Relaxed structures: Pd2In3

In Pd2In3, every In atom was replaced by Al or Cd. Each began in the structure of Pd2In3, and the atoms and the lattice relaxed within its symmetry.

Pd2In3 (P-3m1), relaxed in rev-vdW-DF2 (CP2K):
{"group": "P-3m1", "cell": {"a": 4.603, "c": 5.606}, "sites": [["In", "1a", 0, 0, 0], ["In", "2d", "1/3", "2/3", 0.6438], ["Pd", "2d", "1/3", "2/3", 0.1481]]}

Pd2Al3 (P-3m1), relaxed in rev-vdW-DF2 (CP2K):
{"group": "P-3m1", "cell": {"a": 4.235, "c": 5.214}, "sites": [["Al", "1a", 0, 0, 0], ["Al", "2d", "1/3", "2/3", 0.6448], ["Pd", "2d", "1/3", "2/3", 0.1579]]}

Pd2Cd3 (P-3m1), relaxed in LDA (Quantum ESPRESSO):
{"group": "P-3m1", "cell": {"a": 4.429, "c": 5.399}, "sites": [["Cd", "1a", 0, 0, 0], ["Cd", "2d", "1/3", "2/3", 0.6456], ["Pd", "2d", "1/3", "2/3", 0.1488]]}

Pd2Cd3 (P-3m1), relaxed in MS2 (VASP):
{"group": "P-3m1", "cell": {"a": 4.515, "c": 5.493}, "sites": [["Cd", "1a", 0, 0, 0], ["Cd", "2d", "1/3", "2/3", 0.6454], ["Pd", "2d", "1/3", "2/3", 0.1468]]}

Pd2Cd3 (P-3m1), relaxed in rev-vdW-DF2 (CP2K):
{"group": "P-3m1", "cell": {"a": 4.569, "c": 5.559}, "sites": [["Cd", "1a", 0, 0, 0], ["Cd", "2d", "1/3", "2/3", 0.6457], ["Pd", "2d", "1/3", "2/3", 0.1478]]}

Pd2Cd3 (P-3m1), held on the lattice of Pd2In3, relaxed in PBEsol (VASP):
{"group": "P-3m1", "cell": {"a": 4.529, "c": 5.527}, "sites": [["Cd", "1a", 0, 0, 0], ["Cd", "2d", "1/3", "2/3", 0.6454], ["Pd", "2d", "1/3", "2/3", 0.1463]]}

Pd2Cd3 (P-3m1), held on the lattice of Pd2In3, relaxed in LDA (Quantum ESPRESSO):
{"group": "P-3m1", "cell": {"a": 4.475, "c": 5.469}, "sites": [["Cd", "1a", 0, 0, 0], ["Cd", "2d", "1/3", "2/3", 0.646], ["Pd", "2d", "1/3", "2/3", 0.1479]]}

Pd2Cd3 (P-3m1), held on the lattice of Pd2In3, relaxed in rev-vdW-DF2 (CP2K):
{"group": "P-3m1", "cell": {"a": 4.604, "c": 5.606}, "sites": [["Cd", "1a", 0, 0, 0], ["Cd", "2d", "1/3", "2/3", 0.6461], ["Pd", "2d", "1/3", "2/3", 0.1471]]}
